Hexagonal WHfSi2 from first principles

This crystal was built from WTiSi2 (Pmm2; itself made from TiSi by substitution) by replacing Ti by Hf.

Structure relaxed by PBE in the program VASP.

Computing times, on virtual CPUs of a shared Intel Xeon (Granite Rapids) server
Method | k-points | One run
PBE (VASP) | 14×14×5 | not given
r2SCAN (our DFT code) | 14×14×5 | 22 s on 1 CPU
One run is the wall time to compute the 4-atom cell from scratch, at fixed geometry with those k-points, plus any analysis of its bands, orbitals and charges, which differs between methods.

The density of states is a broadened average over interpolated bands, and can be 20% or more from the value at the Fermi level itself. The Fermi velocity is from interpolated bands, which at times puts it 10 to 20% too low.

The crystal is hexagonal (P-6m2). Its primitive cell in fractional coordinates:
a, b, c = 3.088, 3.088, 7.958 Å; α, β, γ = 90°, 90°, 120°
Si 0.6341 0.2682 0.2318
Si 0.6341 0.2682 0.7682
Hf 0.9674 0.9348 0.5
W 0.9674 0.9348 0

At 0 K, PBE finds no imaginary vibration at the zone centre.

Property | PBE
Formation energy (eV/atom) | −0.219
Volume per atom (Å³) | 16.43
Density of states at E_F (states/eV per atom) | 0.46
Highest phonon at Γ (cm⁻¹) | 391
Mean Fermi velocity (10⁵ m/s) | 4.3

It has no band gap in PBE, and the states at the Fermi level are mainly W d and Hf d. The machine-learned potential MACE-MPA-0 has no result, as it relaxes the crystal to another structure.